Relaxed structures from a DFT study of C on O's site in Al2O3 (R-3c)

They can include metastable forms and reference structures, such as a clean host or a free molecule. Learned potentials proposed many of the starting structures, and made any amorphous part.

A periodic cell (Al76CO113, charge +1, atomic moments summing to 0.6 μB), relaxed in r2SCAN:
190
Lattice="7.1392 9.6176 4.3319 11.8987 -1.3739 -4.3319 -4.7595 10.9915 -4.3319" pbc="T T T"
O 8.05 11.086 -7.665
O 5.467 9.755 -7.598
O 8.171 8.426 -7.081
Al 7.041 9.87 -6.775
Al 9.549 11.056 -6.352
Al 4.695 11.021 -6.256
Al 7.154 6.894 -6.176
C 8.685 9.266 -5.81
O 8.786 4.201 -5.419
O 6.22 5.501 -5.412
O 10.989 5.489 -5.418
O 8.797 6.652 -5.363
O 4.039 6.762 -5.43
O 11.236 8.326 -5.399
O 1.655 8.356 -5.423
O 6.377 8.372 -5.371
O 3.829 9.625 -5.416
O 1.649 10.887 -5.418
O 6.379 10.907 -5.416
O 11.159 10.877 -5.428
O 4.021 12.491 -5.41
O 8.787 12.47 -5.44
O 6.22 13.74 -5.414
O 10.972 13.735 -5.426
O 8.794 15.003 -5.418
Al 7.137 4.113 -4.571
Al 11.913 4.138 -4.58
Al 0.015 8.243 -4.574
Al 4.725 8.241 -4.559
Al 2.373 12.373 -4.568
Al 7.147 12.369 -4.576
Al 11.899 12.361 -4.582
Al 9.526 16.491 -4.576
Al 9.595 8.121 -4.533
Al 11.88 1.433 -4.141
Al 9.513 5.448 -4.079
Al 4.759 5.494 -4.091
Al 2.378 9.628 -4.094
Al 11.902 9.614 -4.096
Al -2.301 9.661 -4.083
Al 4.767 13.742 -4.088
Al 9.531 13.742 -4.099
Al 11.902 17.876 -4.095
Al 7.079 9.553 -4.048
O 8.05 0.004 -3.252
O 10.241 1.271 -3.257
O 12.627 2.883 -3.264
O 5.682 4.122 -3.256
O 3.108 5.393 -3.263
O 0.735 6.985 -3.256
O 3.297 8.247 -3.253
O 0.737 9.51 -3.257
O 10.243 9.484 -3.268
O 7.887 11.048 -3.321
O 3.11 11.109 -3.25
O 12.625 11.107 -3.257
O -1.58 11.162 -3.308
O 0.931 12.379 -3.252
O 10.443 12.364 -3.262
O 7.877 13.613 -3.258
O 12.637 13.644 -3.254
O -1.648 13.666 -3.282
O 10.272 15.233 -3.261
O 15.01 15.304 -3.261
O 8.068 16.486 -3.252
O 10.258 17.754 -3.252
O 7.867 2.854 -3.248
O 10.446 4.114 -3.244
O 7.865 5.366 -3.234
O 12.632 5.392 -3.248
O 10.256 6.944 -3.226
O 5.482 6.978 -3.24
O 8.059 8.222 -3.23
O 12.827 8.247 -3.242
O -1.449 8.259 -3.236
O 5.462 9.508 -3.228
O 5.693 12.36 -3.249
O 3.118 13.632 -3.246
O 5.489 15.228 -3.243
O 12.908 16.554 -3.244
Al 4.757 2.754 -2.424
Al 9.517 2.753 -2.403
Al 14.269 2.771 -2.421
Al -2.371 6.869 -2.396
Al 2.386 6.872 -2.411
Al 7.133 6.852 -2.394
Al 11.912 6.869 -2.395
Al 0.026 10.996 -2.402
Al 4.752 11 -2.397
Al 9.522 10.976 -2.429
Al 14.273 10.992 -2.41
Al 2.375 15.101 -2.416
Al 7.143 15.112 -2.412
Al 11.92 15.128 -2.405
Al 9.508 19.233 -2.41
Al 2.386 4.139 -1.953
Al -0.022 16.478 -1.951
Al 4.764 0.01 -1.936
Al 7.141 4.118 -1.924
Al 11.897 4.127 -1.925
Al 0.023 8.234 -1.929
Al 4.758 8.246 -1.913
Al 9.513 8.236 -1.909
Al 14.281 8.247 -1.927
Al 2.386 12.37 -1.926
Al 7.135 12.368 -1.93
Al 11.894 12.368 -1.932
Al 16.657 12.362 -1.934
Al 4.761 16.497 -1.91
Al 9.522 16.487 -1.933
O 4.03 1.503 -1.11
O 1.458 2.776 -1.13
O 6.217 2.751 -1.087
O -0.727 4.028 -1.098
O 4.033 4.021 -1.103
O 8.792 4.013 -1.076
O 1.659 5.616 -1.094
O 6.415 5.606 -1.076
O 11.173 5.608 -1.07
O 15.954 5.609 -1.077
O 3.844 6.872 -1.082
O 8.597 6.864 -1.067
O 13.363 6.872 -1.08
O 1.668 8.133 -1.086
O 6.411 8.131 -1.074
O 11.167 8.129 -1.079
O 15.942 8.13 -1.088
O 4.032 9.734 -1.074
O 8.788 9.726 -1.09
O 13.55 9.729 -1.085
O 1.468 11.002 -1.083
O 6.226 10.989 -1.09
O 10.974 10.984 -1.099
O 15.731 10.993 -1.092
O 8.786 12.246 -1.11
O 4.037 12.26 -1.085
O 13.543 12.254 -1.089
O 1.654 13.847 -1.084
O 6.41 13.857 -1.093
O 11.173 13.857 -1.094
O 3.83 15.129 -1.069
O 8.599 15.115 -1.099
O 1.619 16.334 -1.102
O 6.409 16.385 -1.079
O 6.22 19.238 -1.088
O 4.005 18.009 -1.013
Al 2.376 1.418 -0.296
Al 4.761 5.496 -0.254
Al 16.651 9.636 -0.26
Al 9.518 13.738 -0.263
Al 2.322 17.76 -0.329
Al 9.52 5.493 -0.23
Al 2.381 9.623 -0.239
Al 7.142 9.617 -0.241
Al 11.899 9.618 -0.248
Al 4.764 13.744 -0.246
Al 4.768 2.755 0.221
Al 2.382 6.88 0.233
Al 7.142 6.872 0.246
Al 11.896 6.868 0.248
Al 4.761 10.992 0.243
Al 9.522 10.994 0.223
Al 14.271 10.995 0.235
Al 2.386 15.101 0.249
Al 7.139 15.121 0.233
O 5.487 4.236 1.069
O 3.303 5.508 1.078
O 8.06 5.506 1.11
O 5.495 6.764 1.095
O 10.239 6.762 1.106
O 3.111 8.357 1.085
O 7.87 8.356 1.096
O 12.623 8.355 1.082
O 5.687 9.616 1.09
O 10.435 9.624 1.083
O 3.112 10.884 1.085
O 7.874 10.879 1.076
O 12.624 10.882 1.072
O 5.491 12.482 1.073
O 10.248 12.484 1.057
O 3.302 13.743 1.081
O 8.062 13.748 1.057
O 5.485 15.009 1.075
Al 4.755 8.247 1.917
Al 9.518 8.259 1.927
Al 7.147 12.376 1.896
Al 7.142 9.631 2.404
O 6.402 11.119 3.229
O 6.264 8.251 3.296
O 8.783 9.509 3.278

A periodic cell (Al76CO113, charge +3, atomic moments summing to 0.6 μB), relaxed in r2SCAN:
190
Lattice="7.1392 9.6176 4.3319 11.8987 -1.3739 -4.3319 -4.7595 10.9915 -4.3319" pbc="T T T"
O 5.452 9.748 -7.6
O 8.071 11.044 -7.592
O 8.205 8.423 -7.245
Al 6.99 9.79 -6.769
C 9.132 9.104 -6.398
Al 4.7 11.03 -6.257
Al 9.584 11.211 -6.293
Al 7.144 6.847 -6.177
O 8.783 4.237 -5.424
O 6.221 5.496 -5.409
O 10.98 5.497 -5.42
O 8.8 6.726 -5.387
O 4.062 6.775 -5.442
O 11.273 8.312 -5.359
O 1.672 8.359 -5.42
O 6.499 8.438 -5.412
O 3.856 9.63 -5.416
O 1.654 10.88 -5.414
O 6.466 10.879 -5.405
O 11.151 10.877 -5.424
O 4.028 12.486 -5.4
O 8.775 12.503 -5.41
O 6.217 13.744 -5.413
O 10.963 13.727 -5.44
O 8.795 15.013 -5.418
Al 7.141 4.112 -4.563
Al 11.91 4.138 -4.58
Al 0.045 8.223 -4.58
Al 4.743 8.246 -4.572
Al 2.373 12.362 -4.567
Al 7.137 12.4 -4.552
Al 11.908 12.378 -4.565
Al 9.527 16.5 -4.577
Al 9.638 8.128 -4.517
Al -2.305 9.519 -4.257
Al 11.861 1.431 -4.114
Al 4.762 5.498 -4.091
Al 9.519 5.454 -4.079
Al 2.387 9.626 -4.092
Al 4.757 13.745 -4.085
Al 9.533 13.762 -4.082
Al 11.891 17.872 -4.108
Al 7.026 9.613 -3.956
Al 11.931 9.62 -4.041
O 12.629 2.873 -3.256
O 3.115 5.395 -3.263
O 12.633 5.388 -3.252
O 0.738 6.985 -3.257
O 5.505 7.004 -3.277
O -1.453 8.241 -3.261
O 3.302 8.245 -3.257
O 8.084 8.271 -3.312
O 10.237 9.501 -3.301
O 7.899 11.067 -3.31
O 5.691 12.357 -3.251
O 10.448 12.373 -3.262
O -1.661 13.625 -3.288
O 12.641 13.652 -3.254
O 10.279 15.241 -3.261
O 15.015 15.319 -3.267
O 8.073 16.489 -3.252
O 10.261 17.758 -3.253
O 8.053 0.009 -3.249
O 10.246 1.26 -3.231
O 7.867 2.86 -3.243
O 5.684 4.13 -3.249
O 10.447 4.114 -3.246
O 7.871 5.383 -3.25
O 10.257 6.953 -3.225
O 12.836 8.248 -3.226
O 0.73 9.511 -3.25
O 5.43 9.519 -3.226
O 3.098 11.111 -3.24
O 12.629 11.119 -3.246
O 0.89 12.347 -3.236
O 3.1 13.624 -3.249
O 7.877 13.623 -3.248
O 5.488 15.227 -3.248
O 12.923 16.569 -3.236
O -1.746 10.902 -3.007
Al 4.757 2.764 -2.423
Al 9.514 2.761 -2.398
Al 14.264 2.821 -2.422
Al -2.363 6.862 -2.408
Al 2.393 6.874 -2.414
Al 7.143 6.865 -2.415
Al 11.921 6.865 -2.392
Al 4.736 11.016 -2.378
Al 9.53 10.996 -2.416
Al 14.283 10.998 -2.398
Al 2.371 15.104 -2.424
Al 7.146 15.121 -2.412
Al 11.917 15.127 -2.406
Al 9.514 19.236 -2.415
Al 0.106 10.96 -2.313
Al 2.382 4.154 -1.958
Al -0.02 16.478 -1.959
Al 4.773 0.007 -1.939
Al 7.135 4.119 -1.922
Al 11.892 4.134 -1.923
Al 0.036 8.213 -1.929
Al 4.748 8.247 -1.912
Al 9.528 8.247 -1.903
Al 14.285 8.251 -1.916
Al 2.396 12.383 -1.915
Al 7.135 12.383 -1.911
Al 11.901 12.377 -1.919
Al 16.655 12.372 -1.928
Al 4.765 16.472 -1.941
Al 9.53 16.491 -1.936
O 6.202 2.735 -1.083
O 1.428 2.8 -1.118
O -0.738 4.028 -1.086
O 4.021 3.997 -1.094
O 8.785 4.012 -1.079
O 1.656 5.62 -1.094
O 6.41 5.612 -1.091
O 11.174 5.613 -1.077
O 15.96 5.606 -1.078
O 3.849 6.865 -1.093
O 8.594 6.879 -1.095
O 13.366 6.875 -1.078
O 1.675 8.137 -1.087
O 6.42 8.143 -1.106
O 11.173 8.14 -1.086
O 15.947 8.129 -1.089
O 4.035 9.738 -1.069
O 8.789 9.732 -1.099
O 13.555 9.737 -1.077
O 1.483 11.012 -1.051
O 6.228 10.995 -1.091
O 10.976 10.989 -1.101
O 15.736 11.004 -1.082
O 4.038 12.266 -1.079
O 8.79 12.253 -1.102
O 13.546 12.26 -1.08
O 1.649 13.846 -1.083
O 6.41 13.864 -1.088
O 11.175 13.864 -1.09
O 3.827 15.128 -1.075
O 8.604 15.123 -1.097
O 1.614 16.325 -1.109
O 6.411 16.387 -1.089
O 3.989 17.981 -1.075
O 6.233 19.227 -1.096
O 3.997 1.442 -1.04
Al 2.308 1.463 -0.358
Al 4.762 5.489 -0.262
Al 9.518 5.497 -0.251
Al 16.642 9.637 -0.262
Al 9.52 13.747 -0.261
Al 2.305 17.751 -0.349
Al 2.397 9.616 -0.221
Al 7.14 9.623 -0.247
Al 11.905 9.623 -0.249
Al 4.765 13.75 -0.24
Al 4.772 2.742 0.223
Al 2.382 6.883 0.227
Al 7.135 6.869 0.227
Al 11.907 6.869 0.242
Al 9.52 11.005 0.224
Al 14.269 11 0.244
Al 2.39 15.098 0.244
Al 7.141 15.116 0.23
Al 4.761 10.995 0.254
O 5.479 4.227 1.066
O 3.306 5.509 1.067
O 8.058 5.503 1.087
O 5.497 6.763 1.085
O 10.243 6.76 1.081
O 3.114 8.355 1.084
O 7.866 8.361 1.077
O 12.623 8.359 1.084
O 5.692 9.617 1.091
O 10.439 9.631 1.075
O 3.116 10.886 1.096
O 7.878 10.882 1.089
O 12.615 10.887 1.09
O 5.488 12.483 1.08
O 10.247 12.479 1.076
O 3.304 13.751 1.088
O 8.064 13.75 1.062
O 5.489 15.008 1.075
Al 9.522 8.257 1.84
Al 4.755 8.245 1.908
Al 7.134 12.386 1.899
Al 7.137 9.63 2.396
O 6.272 8.252 3.296
O 8.808 9.503 3.283
O 6.418 11.112 3.259

A periodic cell (Al32CO47, charge +4), relaxed in HSE06:
80
Lattice="-4.7595 -8.2436 0 -9.5189 0 0 -4.7595 -2.7479 -8.6638" pbc="T T T"
Al -14.263 -8.239 -8.406
Al -9.475 -8.184 -8.395
Al -11.86 -4.188 -8.397
Al -7.206 -4.109 -8.398
Al -4.751 -2.746 -8.282
O -13.355 -9.625 -7.582
O -8.577 -9.602 -7.633
O -11.128 -8.368 -7.596
O -15.928 -8.33 -7.6
O -13.535 -6.748 -7.581
O -6.216 -5.45 -7.602
O -13.525 -4.24 -7.639
O -11.209 -2.654 -7.574
O -6.423 -2.633 -7.643
O -8.768 -6.743 -7.531
O -10.965 -5.516 -7.529
O -8.805 -4.226 -7.529
Al -11.888 -6.909 -6.727
Al -7.101 -6.824 -6.729
Al -9.548 -2.735 -6.724
Al -16.668 -9.542 -6.364
Al -11.891 -9.675 -6.305
Al -14.229 -5.449 -6.307
Al -9.52 -5.502 -6.112
O -10.169 -9.896 -5.384
O -15.067 -9.741 -5.448
O -12.589 -8.165 -5.441
O -7.87 -8.167 -5.415
O -10.426 -6.926 -5.377
O -15.185 -6.815 -5.446
O -12.629 -5.577 -5.408
O -7.829 -5.578 -5.382
O -10.308 -4.001 -5.376
O -5.407 -3.843 -5.44
O -8.063 -2.749 -5.412
C -4.68 -2.749 -5.412
Al -14.278 -8.239 -4.712
Al -9.47 -8.292 -4.517
Al -11.908 -4.199 -4.459
Al -7.132 -4.064 -4.518
Al -11.861 -6.917 -4.094
Al -7.128 -6.831 -4.097
Al -9.548 -2.76 -4.1
O -6.206 -8.223 -3.295
O -13.528 -6.995 -3.292
O -8.807 -1.267 -3.295
O -10.975 -8.29 -3.221
O -8.774 -6.99 -3.243
O -11.169 -5.408 -3.223
O -6.37 -5.368 -3.23
O -8.596 -4.114 -3.242
O -3.817 -4.137 -3.192
O -6.423 -2.86 -3.179
O -11.208 -2.84 -3.248
O -4.007 -1.256 -3.184
Al -4.751 -2.75 -2.539
Al -4.715 -5.555 -2.43
Al -9.503 -5.502 -2.418
Al -7.207 -1.386 -2.425
Al -2.342 -1.307 -2.428
Al -14.273 -8.244 -2.155
Al -9.495 -8.196 -1.908
Al -11.857 -4.161 -1.885
Al -7.185 -4.133 -1.909
O -7.853 -8.37 -1.08
O -10.237 -6.761 -1.077
O -12.832 -5.496 -1.08
O -8.056 -5.496 -1.08
O -10.236 -4.234 -1.083
O -5.432 -4.135 -1.146
O -3.213 -2.651 -1.142
O -7.854 -2.624 -1.079
O -5.611 -1.461 -1.134
O -12.73 -8.344 -1.018
O -5.433 -6.86 -1.014
O -10.37 -1.286 -1.024
Al -7.185 -6.859 -0.251
Al -11.857 -6.831 -0.275
Al -9.495 -2.797 -0.251
Al -4.754 -2.747 -0.004

A periodic cell (Al32CO47, charge +3, net moment 1 μB), relaxed in HSE06:
80
Lattice="-4.7595 -8.2436 0 -9.5189 0 0 -4.7595 -2.7479 -8.6638" pbc="T T T"
Al -11.835 -4.224 -8.573
Al -14.272 -8.267 -8.408
Al -9.566 -8.195 -8.436
Al -7.151 -4.103 -8.445
O -13.396 -9.633 -7.553
O -8.59 -9.56 -7.587
O -11.194 -8.356 -7.567
O -15.938 -8.34 -7.605
O -13.563 -6.675 -7.588
O -8.767 -6.738 -7.591
O -10.97 -5.504 -7.587
O -6.126 -5.407 -7.567
O -8.787 -4.226 -7.58
O -6.46 -2.612 -7.596
O -11.284 -2.841 -7.324
O -13.214 -3.941 -7.227
Al -4.916 -2.577 -6.767
Al -11.899 -6.861 -6.735
Al -7.123 -6.782 -6.747
Al -9.433 -2.788 -6.638
C -12.294 -3.265 -6.401
Al -16.605 -9.392 -6.283
Al -9.503 -5.527 -6.255
Al -11.945 -9.571 -6.247
Al -14.279 -5.516 -6.164
O -15.036 -9.739 -5.415
O -10.196 -9.736 -5.4
O -12.649 -8.132 -5.402
O -7.882 -8.097 -5.396
O -15.213 -6.88 -5.412
O -10.444 -6.88 -5.416
O -12.626 -5.653 -5.383
O -7.838 -5.598 -5.427
O -5.416 -3.935 -5.405
O -8.035 -2.724 -5.38
O -10.144 -4.059 -5.35
Al -9.521 -8.221 -4.556
Al -7.156 -4.128 -4.56
Al -14.293 -8.249 -4.547
Al -11.794 -4.237 -4.537
Al -11.914 -6.909 -4.083
Al -7.144 -6.864 -4.067
Al -9.512 -2.757 -4.042
Al -4.884 -2.754 -3.963
O -6.415 -5.366 -3.258
O -3.83 -4.094 -3.317
O -11.192 -2.87 -3.287
O -4.021 -1.3 -3.298
O -10.974 -8.261 -3.247
O -6.226 -8.246 -3.24
O -13.559 -6.992 -3.229
O -8.8 -6.993 -3.23
O -11.184 -5.421 -3.229
O -8.604 -4.131 -3.212
O -6.48 -2.856 -3.209
O -8.816 -1.258 -3.234
Al -9.531 -5.517 -2.407
Al -4.777 -5.496 -2.426
Al -2.391 -1.373 -2.425
Al -7.178 -1.346 -2.448
Al -11.932 -4.11 -1.953
Al -14.302 -8.233 -1.912
Al -9.524 -8.243 -1.913
Al -7.167 -4.135 -1.905
O -7.871 -8.366 -1.096
O -5.501 -6.747 -1.072
O -8.098 -5.502 -1.06
O -12.871 -5.449 -1.124
O -10.302 -4.298 -1.102
O -5.505 -4.215 -1.09
O -7.93 -2.63 -1.052
O -3.089 -2.632 -1.089
O -5.676 -1.39 -1.093
O -12.623 -8.364 -1.042
O -10.288 -6.813 -1.022
O -10.412 -1.377 -1.043
Al -11.986 -6.786 -0.351
Al -7.158 -6.87 -0.257
Al -9.61 -2.865 -0.339
Al -4.726 -2.754 -0.238

A periodic cell (Al32CO47, charge +2), relaxed in HSE06:
80
Lattice="-4.7595 -8.2436 0 -9.5189 0 0 -4.7595 -2.7479 -8.6638" pbc="T T T"
Al -9.572 -8.173 -8.463
Al -11.855 -4.19 -8.487
Al -14.276 -8.273 -8.406
Al -7.139 -4.097 -8.436
O -8.61 -9.507 -7.665
O -13.391 -9.644 -7.561
O -11.195 -8.352 -7.579
O -15.941 -8.348 -7.602
O -13.566 -6.697 -7.597
O -8.76 -6.732 -7.598
O -10.965 -5.506 -7.566
O -6.131 -5.417 -7.573
O -8.777 -4.221 -7.581
O -6.424 -2.607 -7.591
O -11.296 -2.811 -7.299
O -13.28 -3.989 -7.211
Al -4.831 -2.542 -6.776
Al -11.907 -6.874 -6.731
Al -7.11 -6.805 -6.749
Al -9.465 -2.789 -6.64
Al -11.93 -9.597 -6.253
Al -16.662 -9.454 -6.3
Al -9.489 -5.534 -6.256
Al -14.266 -5.489 -6.18
C -12.393 -3.211 -6.243
O -15.042 -9.744 -5.41
O -10.204 -9.727 -5.404
O -12.641 -8.165 -5.402
O -7.881 -8.102 -5.407
O -15.203 -6.876 -5.417
O -10.437 -6.891 -5.417
O -12.63 -5.715 -5.378
O -7.828 -5.609 -5.426
O -5.437 -3.941 -5.383
O -8.031 -2.729 -5.381
O -10.09 -4.076 -5.341
Al -14.293 -8.26 -4.562
Al -9.517 -8.227 -4.557
Al -11.791 -4.24 -4.629
Al -7.15 -4.128 -4.563
Al -11.914 -6.919 -4.084
Al -7.137 -6.867 -4.076
Al -9.512 -2.759 -4.046
Al -4.872 -2.76 -3.986
O -11.179 -5.417 -3.257
O -6.418 -5.366 -3.255
O -3.835 -4.102 -3.322
O -11.184 -2.869 -3.285
O -4.027 -1.298 -3.291
O -10.973 -8.265 -3.234
O -6.227 -8.25 -3.244
O -13.559 -7.002 -3.231
O -8.797 -6.993 -3.232
O -8.593 -4.125 -3.204
O -6.467 -2.848 -3.199
O -8.81 -1.262 -3.225
Al -9.535 -5.512 -2.415
Al -4.772 -5.493 -2.443
Al -2.389 -1.38 -2.428
Al -7.175 -1.349 -2.408
Al -11.929 -4.103 -1.994
Al -14.301 -8.231 -1.916
Al -9.525 -8.242 -1.905
Al -7.167 -4.125 -1.899
O -12.865 -5.44 -1.153
O -7.866 -8.361 -1.094
O -5.511 -6.737 -1.097
O -8.099 -5.501 -1.065
O -10.302 -4.295 -1.112
O -5.504 -4.2 -1.091
O -3.092 -2.628 -1.097
O -5.687 -1.37 -1.062
O -12.632 -8.357 -1.033
O -10.289 -6.802 -1.029
O -7.921 -2.619 -1.025
O -10.414 -1.375 -1.044
Al -7.153 -6.865 -0.254
Al -11.992 -6.776 -0.343
Al -9.606 -2.865 -0.333
Al -4.727 -2.735 -0.233

A periodic cell (Al32CO47, charge +1, net moment 1 μB), relaxed in HSE06:
80
Lattice="-4.7595 -8.2436 0 -9.5189 0 0 -4.7595 -2.7479 -8.6638" pbc="T T T"
Al -9.535 -8.185 -8.458
Al -14.269 -8.251 -8.417
Al -11.824 -4.084 -8.408
Al -7.133 -4.107 -8.437
O -8.603 -9.523 -7.658
O -13.357 -9.61 -7.58
O -15.919 -8.31 -7.603
O -11.176 -8.342 -7.586
O -13.552 -6.676 -7.592
O -8.762 -6.727 -7.599
O -10.96 -5.479 -7.565
O -6.126 -5.422 -7.576
O -8.769 -4.224 -7.592
O -11.105 -2.576 -7.641
O -6.434 -2.608 -7.603
O -13.247 -3.939 -7.074
Al -4.86 -2.498 -6.775
Al -11.894 -6.864 -6.733
Al -7.114 -6.833 -6.742
Al -9.509 -2.758 -6.73
Al -16.636 -9.558 -6.343
Al -11.958 -9.597 -6.253
Al -9.5 -5.518 -6.261
Al -14.267 -5.472 -6.171
C -12.735 -3.116 -5.825
O -15.024 -9.74 -5.424
O -10.28 -9.717 -5.408
O -12.65 -8.159 -5.407
O -7.861 -8.143 -5.434
O -15.202 -6.872 -5.409
O -10.432 -6.895 -5.421
O -12.622 -5.723 -5.368
O -7.853 -5.623 -5.422
O -10.18 -4.053 -5.4
O -5.531 -3.994 -5.368
O -8.065 -2.745 -5.409
Al -14.295 -8.263 -4.566
Al -9.504 -8.252 -4.584
Al -11.827 -4.253 -4.552
Al -7.181 -4.136 -4.555
Al -11.909 -6.931 -4.083
Al -7.136 -6.883 -4.089
Al -9.53 -2.756 -4.096
Al -4.836 -2.813 -4.05
O -8.787 -7.011 -3.254
O -11.179 -2.885 -3.26
O -4.025 -1.322 -3.315
O -10.971 -8.272 -3.239
O -6.223 -8.265 -3.248
O -13.558 -7.014 -3.232
O -11.172 -5.429 -3.248
O -6.431 -5.389 -3.237
O -8.609 -4.125 -3.226
O -3.852 -4.144 -3.247
O -6.453 -2.863 -3.208
O -8.806 -1.279 -3.233
Al -9.522 -5.525 -2.42
Al -4.777 -5.519 -2.419
Al -7.163 -1.369 -2.391
Al -2.393 -1.394 -2.437
Al -11.931 -4.13 -1.95
Al -14.287 -8.245 -1.921
Al -9.521 -8.25 -1.928
Al -7.151 -4.114 -1.902
O -7.862 -8.365 -1.106
O -10.242 -6.76 -1.1
O -5.506 -6.752 -1.097
O -12.836 -5.484 -1.117
O -8.08 -5.483 -1.072
O -10.281 -4.28 -1.111
O -5.495 -4.215 -1.079
O -3.088 -2.632 -1.091
O -5.677 -1.38 -1.09
O -12.638 -8.367 -1.048
O -7.899 -2.604 -1.004
O -10.408 -1.376 -1.042
Al -7.147 -6.857 -0.258
Al -11.906 -6.839 -0.295
Al -9.584 -2.853 -0.331
Al -4.738 -2.733 -0.24

A periodic cell (Al32CO47, net moment 2 μB), relaxed in HSE06:
80
Lattice="-4.7595 -8.2436 0 -9.5189 0 0 -4.7595 -2.7479 -8.6638" pbc="T T T"
Al -14.271 -8.237 -8.426
Al -9.528 -8.216 -8.437
Al -11.895 -4.114 -8.421
Al -7.147 -4.117 -8.428
O -8.604 -9.577 -7.655
O -13.355 -9.613 -7.586
O -11.172 -8.353 -7.585
O -15.925 -8.315 -7.603
O -13.547 -6.747 -7.58
O -8.792 -6.738 -7.584
O -10.979 -5.486 -7.571
O -6.209 -5.476 -7.582
O -13.543 -4.214 -7.574
O -8.794 -4.224 -7.58
O -11.154 -2.614 -7.623
O -6.425 -2.626 -7.595
Al -4.772 -2.686 -6.806
Al -11.897 -6.873 -6.736
Al -7.137 -6.829 -6.742
Al -9.527 -2.744 -6.74
Al -11.903 -9.623 -6.26
Al -16.632 -9.517 -6.345
Al -9.52 -5.495 -6.251
Al -14.264 -5.478 -6.248
O -14.995 -9.722 -5.435
O -10.234 -9.74 -5.428
O -12.623 -8.149 -5.415
O -7.867 -8.091 -5.436
O -15.196 -6.86 -5.418
O -10.436 -6.882 -5.414
O -12.625 -5.652 -5.397
O -7.863 -5.595 -5.418
O -10.236 -4.022 -5.398
O -5.475 -4.004 -5.404
C -12.723 -2.749 -5.417
O -8.059 -2.749 -5.416
Al -9.505 -8.263 -4.585
Al -14.279 -8.246 -4.582
Al -7.144 -4.119 -4.573
Al -11.873 -4.224 -4.488
Al -11.896 -6.913 -4.09
Al -7.137 -6.869 -4.097
Al -9.526 -2.755 -4.093
Al -4.772 -2.812 -4.027
O -10.968 -8.266 -3.251
O -6.22 -8.255 -3.262
O -8.786 -6.993 -3.252
O -8.795 -1.272 -3.252
O -4.025 -1.283 -3.258
O -13.551 -7.002 -3.248
O -11.167 -5.425 -3.229
O -6.414 -5.387 -3.248
O -3.844 -4.165 -3.178
O -8.595 -4.129 -3.246
O -11.152 -2.883 -3.209
O -6.424 -2.87 -3.237
Al -9.512 -5.505 -2.406
Al -4.769 -5.526 -2.395
Al -7.147 -1.38 -2.404
Al -2.376 -1.385 -2.412
Al -14.283 -8.255 -1.934
Al -9.519 -8.25 -1.928
Al -11.904 -4.124 -1.89
Al -7.143 -4.126 -1.919
O -12.629 -8.363 -1.097
O -7.869 -8.358 -1.09
O -10.244 -6.759 -1.093
O -5.5 -6.763 -1.102
O -12.824 -5.497 -1.084
O -8.064 -5.497 -1.084
O -10.243 -4.237 -1.076
O -5.499 -4.232 -1.068
O -7.869 -2.637 -1.078
O -3.111 -2.633 -1.072
O -10.443 -1.37 -1.08
O -5.683 -1.379 -1.089
Al -11.905 -6.87 -0.278
Al -7.143 -6.868 -0.25
Al -9.519 -2.744 -0.24
Al -4.764 -2.738 -0.235

A periodic cell (Al32CO47, charge -1, net moment 1 μB), relaxed in HSE06:
80
Lattice="-4.7595 -8.2436 0 -9.5189 0 0 -4.7595 -2.7479 -8.6638" pbc="T T T"
Al -14.276 -8.241 -8.425
Al -9.526 -8.223 -8.435
Al -11.904 -4.11 -8.411
Al -7.129 -4.114 -8.423
O -8.609 -9.576 -7.663
O -13.355 -9.618 -7.591
O -15.919 -8.344 -7.583
O -11.181 -8.34 -7.597
O -13.548 -6.755 -7.582
O -8.788 -6.746 -7.587
O -10.976 -5.485 -7.574
O -6.219 -5.499 -7.591
O -13.558 -4.225 -7.581
O -8.781 -4.23 -7.586
O -11.123 -2.625 -7.645
O -6.408 -2.624 -7.588
Al -11.901 -6.865 -6.734
Al -7.134 -6.862 -6.739
Al -9.518 -2.755 -6.736
Al -4.746 -2.667 -6.715
Al -16.623 -9.606 -6.277
Al -11.923 -9.613 -6.262
Al -9.512 -5.505 -6.254
Al -14.273 -5.464 -6.244
O -14.949 -9.71 -5.433
O -10.329 -9.687 -5.415
O -12.633 -8.129 -5.42
O -7.864 -8.104 -5.43
O -15.194 -6.864 -5.416
O -10.434 -6.878 -5.416
O -12.624 -5.638 -5.403
O -7.874 -5.613 -5.412
O -5.571 -4.055 -5.418
O -10.189 -4.032 -5.399
C -12.794 -2.749 -5.417
O -8.059 -2.749 -5.416
Al -9.514 -8.278 -4.588
Al -14.272 -8.238 -4.578
Al -11.864 -4.135 -4.556
Al -7.164 -4.129 -4.57
Al -11.894 -6.88 -4.094
Al -7.142 -6.877 -4.099
Al -4.746 -2.831 -4.118
Al -9.518 -2.743 -4.097
O -6.217 -8.257 -3.259
O -8.788 -6.986 -3.25
O -4.039 -1.274 -3.252
O -10.978 -8.243 -3.242
O -13.547 -6.996 -3.246
O -11.16 -5.398 -3.249
O -6.421 -5.401 -3.236
O -3.849 -4.165 -3.17
O -8.595 -4.124 -3.242
O -11.122 -2.874 -3.187
O -6.408 -2.874 -3.244
O -8.781 -1.267 -3.246
Al -9.517 -5.501 -2.407
Al -4.766 -5.518 -2.398
Al -7.13 -1.383 -2.41
Al -2.385 -1.388 -2.421
Al -14.276 -8.255 -1.928
Al -9.519 -8.247 -1.934
Al -11.906 -4.126 -1.919
Al -7.136 -4.124 -1.925
O -12.626 -8.363 -1.091
O -7.867 -8.353 -1.089
O -10.245 -6.755 -1.094
O -5.499 -6.761 -1.104
O -12.815 -5.497 -1.084
O -8.062 -5.497 -1.084
O -10.245 -4.24 -1.075
O -5.499 -4.232 -1.065
O -7.867 -2.64 -1.079
O -3.107 -2.632 -1.077
O -10.439 -1.368 -1.077
O -5.679 -1.381 -1.092
Al -11.906 -6.868 -0.25
Al -7.136 -6.87 -0.244
Al -9.519 -2.747 -0.235
Al -4.757 -2.738 -0.241
